Cs2MgGeCl6 (Fm-3m)

This crystal was built from Cs2CdGeCl6 (Fm-3m) by replacing Cd by Mg.

HSE06: hybrid DFT (VASP), gave the structure
r2SCAN: meta-GGA DFT (VASP), relaxed for itself
PET-MAD-S 1.6: machine-learned potential, relaxed for itself
HSE12: hybrid DFT (VASP), relaxed for itself

Computing times, on virtual CPUs of a shared Intel Xeon server
Method | k-points | One run
HSE06 (VASP) | 2×2×2 | 4 min on 1 CPU
r2SCAN (VASP) | 5×5×5 | 3.6 min on 1 CPU
HSE12 (VASP) | 2×2×2 | 1.7 min on 4 CPUs
PET-MAD-S 1.6 | n/a | under 1 s on 1 CPU
One run is the wall time to compute the 10-atom cell from scratch, at fixed geometry with those k-points, plus any analysis of its bands, orbitals and charges, which differs between methods. Semilocal runs correct the energies, forces and stresses of HSE06 (VASP) and HSE12 (VASP) for a coarse k-mesh, and a single run's time leaves them out.

HSE12 is a refit of the screened hybrid HSE06, with more exact exchange. The HSE06 k-mesh is coarse, which can put its gap about 0.05 eV off.

{"space_group": "Fm-3m (No. 225)", "abc_angstrom": [10.42, 10.42, 10.42], "angles": [90, 90, 90], "sites": [["Cl", "24e", 0, 0, 0.2431], ["Ge", "4b", 0, 0, 0.5], ["Mg", "4a", 0, 0, 0], ["Cs", "8c", 0.25, 0.25, 0.25]]}

Mg has 6 Cl at 2.53 Å; Ge has 6 Cl at 2.68 Å.

Property | Method and value
Band gap (eV) | HSE06 gives 4.04, r2SCAN gives 3.49, HSE12 gives 4.34
Formation energy (eV/atom) | HSE06 gives −1.695, r2SCAN gives −1.854, PET-MAD-S 1.6 gives −1.884
Volume per atom (Å³) | HSE06 gives 28.28, r2SCAN gives 27.85, PET-MAD-S 1.6 gives 27.95, HSE12 gives 28.12
Bulk modulus (GPa) | PET-MAD-S 1.6 gives 31
Harmonic-mean electron mass (m_e) | r2SCAN gives 0.448, HSE12 gives 0.424
Harmonic-mean hole mass (m_e) | r2SCAN gives 1.38, HSE12 gives 1.29
Shear modulus (GPa) | PET-MAD-S 1.6 gives 19
Debye temperature from elasticity (K) | PET-MAD-S 1.6 gives 258
Highest TO phonon at Γ (cm⁻¹) | HSE06 gives 264, r2SCAN gives 270, PET-MAD-S 1.6 gives 276

In HSE06 the gap is indirect; the conduction edge is mainly Ge p.

At 0 K, HSE06 finds no imaginary vibration at the zone centre.